Relaxed structures: HfSnS4

Sheets with different numbers of (100) layers were taken from layered HfSnS4, stacked as in the bulk. Indices refer to the conventional cell of the ordered crystal (C2/c). On the hexagonal axes of the simpler crystal in which Sn and Hf aren't told apart, (100) is of the type {0001}. Each sheet stands free in vacuum, and its atoms and in-plane lattice relaxed.

HfSnS4 (C2/c), relaxed in HSE06+D3 (VASP):
{"group": "C2/c", "cell": {"a": 12.162, "b": 7.319, "c": 6.286, "beta": 90.94}, "sites": [["Hf", "4e", 0, 0.3838, 0.75], ["S", "8f", 0.1179, 0.1269, 0.583], ["S", "8f", 0.1195, 0.3777, 0.0836], ["Sn", "4e", 0, 0.1223, 0.25]]}

HfSnS4 (C2/c), relaxed in rVV10 (our DFT code):
{"group": "C2/c", "cell": {"a": 11.755, "b": 7.483, "c": 6.405, "beta": 91.19}, "sites": [["Hf", "4e", 0, 0.3873, 0.75], ["S", "8f", 0.1245, 0.13, 0.5856], ["S", "8f", 0.126, 0.3799, 0.0822], ["Sn", "4e", 0, 0.1211, 0.25]]}

HfSnS4 (C2/c), relaxed in r2SCAN+D3(BJ) (our DFT code):
{"group": "C2/c", "cell": {"a": 11.886, "b": 7.347, "c": 6.309, "beta": 90.77}, "sites": [["Hf", "4e", 0, 0.3836, 0.75], ["S", "8f", 0.1214, 0.1272, 0.5829], ["S", "8f", 0.1226, 0.3774, 0.0832], ["Sn", "4e", 0, 0.1222, 0.25]]}

A sheet of HfSnS4 (C2/c), 1 layer, relaxed in HSE06+D3 (VASP):
12
Lattice="7.3242 0 0 0 6.2888 0 0 0 15.962" pbc="T T F"
S 0.929 2.646 6.544
S 4.557 2.642 6.524
S 2.767 5.786 6.524
S 6.396 5.79 6.544
Hf 2.808 1.572 7.981
Sn 6.428 1.572 7.981
Sn 0.896 4.717 7.981
Hf 4.517 4.717 7.981
S 0.929 0.499 9.418
S 4.557 0.503 9.438
S 2.767 3.647 9.438
S 6.396 3.643 9.418

A sheet of HfSnS4 (C2/c), 1 layer, relaxed in rVV10 (our DFT code):
12
Lattice="7.4715 0 0 0 6.3978 0 0 0 15.962" pbc="T T F"
S 0.967 2.681 6.516
S 4.636 2.701 6.499
S 2.836 5.9 6.499
S 6.504 5.88 6.516
Hf 2.889 1.599 7.981
Sn 6.567 1.599 7.981
Sn 0.904 4.798 7.981
Hf 4.583 4.798 7.981
S 0.967 0.518 9.446
S 6.504 3.717 9.446
S 4.636 0.498 9.463
S 2.836 3.697 9.463

A sheet of HfSnS4 (C2/c), 1 layer, relaxed in r2SCAN+D3(BJ) (our DFT code):
12
Lattice="7.3546 0 0 0 6.3128 0 0 0 15.962" pbc="T T F"
S 4.579 2.649 6.523
S 0.934 2.653 6.537
S 2.775 5.806 6.523
S 6.42 5.809 6.537
Hf 2.819 1.578 7.981
Sn 6.457 1.578 7.981
Sn 0.897 4.735 7.981
Hf 4.535 4.735 7.981
S 0.934 0.504 9.425
S 4.579 0.507 9.439
S 2.775 3.663 9.439
S 6.42 3.66 9.425

A sheet of HfSnS4 (C2/c), 2 layers, relaxed in HSE06+D3 (VASP):
24
Lattice="7.3224 0 0 0 6.2867 0 0 0 21.8384" pbc="T T F"
S 0.928 2.633 6.416
S 4.556 2.629 6.396
S 2.766 5.772 6.396
S 6.394 5.777 6.416
Hf 2.807 1.56 7.855
Sn 6.426 1.56 7.852
Sn 0.897 4.704 7.852
Hf 4.515 4.703 7.855
S 0.929 0.487 9.288
S 4.556 0.491 9.309
S 2.766 3.634 9.309
S 6.394 3.631 9.288
S 0.895 2.533 12.53
S 4.59 2.537 12.55
S 2.733 5.68 12.55
S 6.428 5.677 12.53
Sn 2.764 1.463 13.986
Hf 6.469 1.464 13.983
Hf 0.854 4.607 13.983
Sn 4.558 4.607 13.986
S 0.895 0.395 15.442
S 4.59 0.391 15.422
S 2.733 3.534 15.422
S 6.428 3.538 15.442

A sheet of HfSnS4 (C2/c), 2 layers, relaxed in rVV10 (our DFT code):
24
Lattice="7.4779 0 0 0 6.4005 0 0 0 21.8384" pbc="T T F"
S 0.967 2.679 6.508
S 4.639 2.697 6.489
S 2.839 5.898 6.489
S 6.511 5.879 6.508
Hf 2.893 1.595 7.97
Sn 6.572 1.596 7.972
Sn 0.906 4.796 7.972
Hf 4.585 4.796 7.97
S 0.972 0.514 9.437
S 6.506 3.715 9.437
S 4.637 0.493 9.451
S 2.841 3.693 9.451
S 0.898 2.586 12.387
S 4.711 2.564 12.401
S 2.767 5.764 12.401
S 6.58 5.786 12.387
Sn 2.833 1.483 13.867
Hf 6.632 1.483 13.869
Hf 0.846 4.683 13.869
Sn 4.645 4.683 13.867
S 0.9 0.381 15.35
S 4.706 0.4 15.33
S 2.772 3.6 15.33
S 6.578 3.581 15.35

A sheet of HfSnS4 (C2/c), 2 layers, relaxed in r2SCAN+D3(BJ) (our DFT code):
24
Lattice="7.3522 0 0 0 6.3104 0 0 0 21.8384" pbc="T T F"
S 0.936 2.644 6.496
S 4.576 2.641 6.484
S 2.776 5.797 6.484
S 6.416 5.799 6.496
Hf 2.82 1.569 7.946
Sn 6.455 1.571 7.935
Sn 0.898 4.727 7.935
Hf 4.533 4.725 7.946
S 0.933 0.495 9.382
S 4.579 0.499 9.398
S 2.773 3.654 9.398
S 6.419 3.651 9.382
S 0.903 2.537 12.44
S 6.449 5.692 12.44
S 4.609 2.54 12.456
S 2.743 5.695 12.456
Sn 2.779 1.464 13.904
Hf 6.496 1.466 13.892
Hf 0.857 4.621 13.892
Sn 4.574 4.619 13.904
S 4.612 0.392 15.343
S 2.74 3.547 15.343
S 0.9 0.394 15.355
S 6.452 3.549 15.355
